ScAlSe3 (Cmc21)

This crystal was modelled from ScInSe3 (Cmc21) by replacing In by Al.

r2SCAN+D3(BJ): meta-GGA DFT (VASP), gave the structure
HSE06+D3: hybrid DFT (VASP), relaxed for itself
rev-vdW-DF2: plane-wave DFT (VASP), relaxed for itself

Computing times, on virtual CPUs of a shared AMD EPYC server
Method | k-points | One run
r2SCAN+D3(BJ) (VASP) | 7×4×7 | 5.2 min on 2 CPUs
rev-vdW-DF2 (VASP) | 7×4×7 | 2.3 min on 4 CPUs
HSE06+D3 (VASP) | 4×3×4 | 17 min on 16 CPUs
One run is the wall time to compute the 10-atom cell from scratch, at fixed geometry with those k-points, plus any analysis of its bands, orbitals and charges, which differs between methods. Semilocal runs correct the energies, forces and stresses of HSE06+D3 (VASP) for a coarse k-mesh, and a single run's time leaves them out.

A machine-learned potential finds that this structure, once disturbed, distorts and gains at least 13 meV per atom. HSE06+D3 (VASP): In tests on layered crystals, this functional mostly had a layer's own lattice within 1%, but put the layers 2 to 3% too far apart. The HSE06+D3 k-mesh is coarse, which can put its gap about 0.05 eV off.

data_ScAlSe3
_symmetry_space_group_name_H-M 'Cmc21'
_symmetry_Int_Tables_number 36
_cell_length_a 3.688
_cell_length_b 18.976
_cell_length_c 6.705
_cell_angle_alpha 90
_cell_angle_beta 90
_cell_angle_gamma 90
loop_
_atom_site_label
_atom_site_fract_x
_atom_site_fract_y
_atom_site_fract_z
Sc1 0 0.1637 0.9997
Se1 0 0.0917 0.6606
Se2 0 0.2406 0.3542
Se3 0 0.5844 0.1603
Al1 0 0.6439 0.4749

Property | Method and value
Band gap (eV) | r2SCAN+D3(BJ) gives 1.33, HSE06+D3 gives 1.84, rev-vdW-DF2 gives 0.87
Formation energy (eV/atom) | r2SCAN+D3(BJ) gives −1.404, rev-vdW-DF2 gives −1.235
Volume per atom (Å³) | r2SCAN+D3(BJ) gives 23.46, HSE06+D3 gives 23.78, rev-vdW-DF2 gives 23.57
Harmonic-mean electron mass (m_e) | r2SCAN+D3(BJ) gives 0.634
Harmonic-mean hole mass (m_e) | r2SCAN+D3(BJ) gives 0.62

In r2SCAN+D3(BJ) the gap is indirect; the valence edge is mainly Se p; the conduction edge is mainly Sc d.

At 0 K, the machine-learned potential PET-MAD-S 1.6+D3(BJ) finds a vibration that is very soft or unstable.